Crystal record: Cd2Hg2Mg3Zn3Se10 (Pm)

This crystal was built from CdHgZn3Te5 (R3m; itself made from ZnTe by substitution) by replacing Te by Se, then replacing 50% of the Zn by Mg in an ordered pattern.

How was it computed?
We optimised the atoms and lattice with plane-wave PBEsol in VASP, keeping the symmetry. We then ran the hybrid HSE06 (VASP) on the result.

Computing times, on virtual CPUs of a shared Intel Xeon server
Method | k-points | One run
PBEsol (VASP) | 5×3×1 | 5.4 min on 1 CPU
r2SCAN (VASP) | 5×3×1 | 6.2 min on 2 CPUs
mTASK (VASP) | 5×3×1 | 30 min on 2 CPUs
HSE06 (VASP) | 3×2×1 | 5.2 min on 8 CPUs
r2SCAN50 (VASP) | 3×2×1 | 5.1 min on 8 CPUs
One run is the wall time to compute the 20-atom cell from scratch, at fixed geometry with those k-points, plus any analysis of its bands, orbitals and charges, which differs between methods.

Spin-orbit coupling is left out of the properties listed below, though the crystal holds Hg. Optical values are for the mean permittivity over polarisations, from direct transitions, broadened by 0.1 eV or more, and lack excitons, local fields and phonons. They have a k-mesh of their own (8×4×2), which can leave them a few per cent off. For HSE06 they come from the transitions of PBEsol, all moved by the difference between the direct gaps, which can jump by a few tenths of an eV where that gap changes its k-point or its bands. The onset of absorption is not the band gap. In tests on known crystals, it was typically 23% too low in PBEsol and 8% too low in r2SCAN, but 9% too high with the hybrid HSE06.

Where are the atoms?
The crystal is monoclinic (Pm). Its primitive cell in extended XYZ format, in Å:
20
Lattice="4.1806 0 0 0 -7.267 0.0137 0 2.4548 -17.0947" pbc="T T T"
Zn 0 0.014 -15.378
Zn 0 -4.836 -12.102
Zn 0 -4.833 -1.548
Mg 2.09 -3.596 -15.358
Mg 2.09 -1.182 -12.057
Mg 2.09 -1.216 -1.556
Cd 0 0.036 -5.068
Cd 2.09 -3.634 -4.995
Se 0 -4.902 -14.558
Se 2.09 -1.111 -14.619
Se 2.09 1.315 -11.353
Se 0 -2.495 -11.314
Se 0 0.024 -7.694
Se 2.09 -3.625 -7.618
Se 0 -4.837 -3.996
Se 2.09 -1.191 -4.107
Se 2.09 -5.986 -0.827
Se 0 -2.494 -0.733
Hg 2.09 -6.013 -8.709
Hg 0 -2.421 -8.666

What does the calculation predict?
Band gap (eV): PBEsol gives 0.37, HSE06 gives 1.39
Formation energy (eV/atom): PBEsol gives −0.692
Volume per atom (Å³): PBEsol gives 25.96
Onset of strong absorption (10 per μm), in eV: PBEsol gives 2.39, HSE06 gives 3.05

In PBEsol the gap is direct in this ordered cell; the valence edge is mainly Se p. r2SCAN50 typically makes a semiconductor's gap 2.2 eV too wide. The hybrid r2SCAN50 in the program VASP disagrees on the band gap, giving 3.70 eV.

What is known of its stability?
At 0 K, the machine-learned potential PET-OMAD-S finds no imaginary vibration in a supercell of 40 atoms. Its PBEsol energy of mixing from CdHgZn3Se5 and CdHgMg3Se5 in the R3m structure is +5 meV/atom.